Crystal record: NbTiN2 (Imm2)

This crystal was built from NbWN2 (Imm2; itself made from NbN by substitution) by replacing W by Ti.

Method
The geometry is from PBEsol (420 eV cutoff) under symmetry constraints. Values from the machine-learned potential PET-OMat-S follow a separate relaxation.

Computing times, on virtual CPUs of a shared Intel Xeon (Granite Rapids) server
Method | k-points | One run
PBEsol | 14×14×14 | 2 min on 1 CPU
r2SCAN | 14×14×14 | 1.7 min on 1 CPU
PET-OMat-S | n/a | under 1 s on 1 CPU
One run is the wall time to compute the 4-atom cell from scratch, at fixed geometry with those k-points, plus any analysis of its bands, orbitals and charges, which differs between methods.

The plasma energy is the unscreened one, from the bands' slopes on the Fermi surface, which was sampled on a fine grid of its own, and not on the k-mesh. It is not the plasmon's energy, which is shifted by transitions between bands. Among metals that have been measured, Drude fits to optical data mostly come within 10% of such values for simple and noble metals. They are up to about 40% lower for transition metals and their compounds, and lower still for strongly correlated ones. The mean over directions is a root mean square. The resistivity is only the part that phonons cause in a perfect, ordered crystal, by the Boltzmann equation with harmonic phonons and no thermal expansion. In tests, half of 39 compounds measured 1.2 to 2 times PBEsol's, in part from their defects. A third measured more, carbides often several times as much, and a few somewhat less. The mean over directions is the inverse of the mean conductivity, and is near a polycrystal's value.

Structure
The crystal is orthorhombic (Imm2). Its primitive cell in JSON:
{"lattice_angstrom": [[-1.4529, 2.7639, 2.5112], [1.4529, -2.7639, 2.5112], [1.4529, 2.7639, -2.5112]], "species": ["N", "N", "Nb", "Ti"], "fractional": [[0.917, 0.6668, 0.2502], [0.4166, 0.6668, 0.7498], [0.8336, 0.3336, 0.5], [0.3328, 0.3328, 0.0]]}

Properties
Property | Method and value
Formation energy (eV/atom) | PBEsol gives −1.451, PET-OMat-S gives −1.329
Volume per atom (Å³) | PBEsol gives 10.08, PET-OMat-S gives 10.47
Resistivity from phonons at 300 K (mean over directions), in μΩ cm | PBEsol gives 30.4
Drude plasma energy (mean over directions), in eV | PBEsol gives 3.83

It has no band gap in PBEsol, and the states at the Fermi level are mainly Ti d and Nb d.

Experiment
A sample of this composition has been made, with a cell that fits Fm-3m (Bower et al., 2020).

Stability
At 0 K, PBEsol finds no imaginary vibration in a supercell of 108 atoms.